Relaxed structures: GeSi3C4

Shear strain was applied to GeSi3C4 between [001] and [010]. The strain is the decrease of the right angle between them, in hundredths of a radian. Indices refer to the conventional cell of the ordered crystal (Cm). On the hexagonal axes of the simpler crystal in which Si and Ge aren't told apart, [001] is of the type <10-10> and [010] is of the type <11-20>. Only the atoms relaxed in the strained cells.

GeSi3C4 (Cm), +1.5% shear strain between [001] and [010], relaxed in PBEsol (GPAW):
8
Lattice="0.0234 3.1181 0 -5.3996 -0.0405 0.0002 2.6863 -1.5388 5.1242" pbc="T T T"
Ge -4.481 1.529 0.003
C -1.806 -0.007 1.917
C 0.915 1.573 1.979
Si -0.889 1.552 2.548
Si -3.602 -0.028 2.578
C -0.841 1.547 4.438
C 1.751 0.005 4.479
Si 0.904 1.565 5.118

GeSi3C4 (Cm), +3% shear strain between [001] and [010], relaxed in PBEsol (GPAW):
8
Lattice="0.0468 3.1181 0 -5.3996 -0.081 0.0002 2.6746 -1.5186 5.1242" pbc="T T T"
Ge -4.469 1.499 0.003
C -1.806 -0.015 1.917
C 0.927 1.586 1.979
Si -0.877 1.545 2.548
Si -3.602 -0.056 2.578
C -0.829 1.535 4.437
C 1.751 0.009 4.479
Si 0.916 1.571 5.118

GeSi3C4 (Cm), +4.5% shear strain between [001] and [010], relaxed in PBEsol (GPAW):
8
Lattice="0.0702 3.1181 0 -5.3996 -0.1215 0.0002 2.6629 -1.4984 5.1242" pbc="T T T"
Ge -4.457 1.469 0.003
C -1.807 -0.022 1.917
C 0.938 1.6 1.979
Si -0.866 1.537 2.548
Si -3.602 -0.084 2.579
C -0.817 1.523 4.437
C 1.752 0.014 4.479
Si 0.927 1.576 5.118
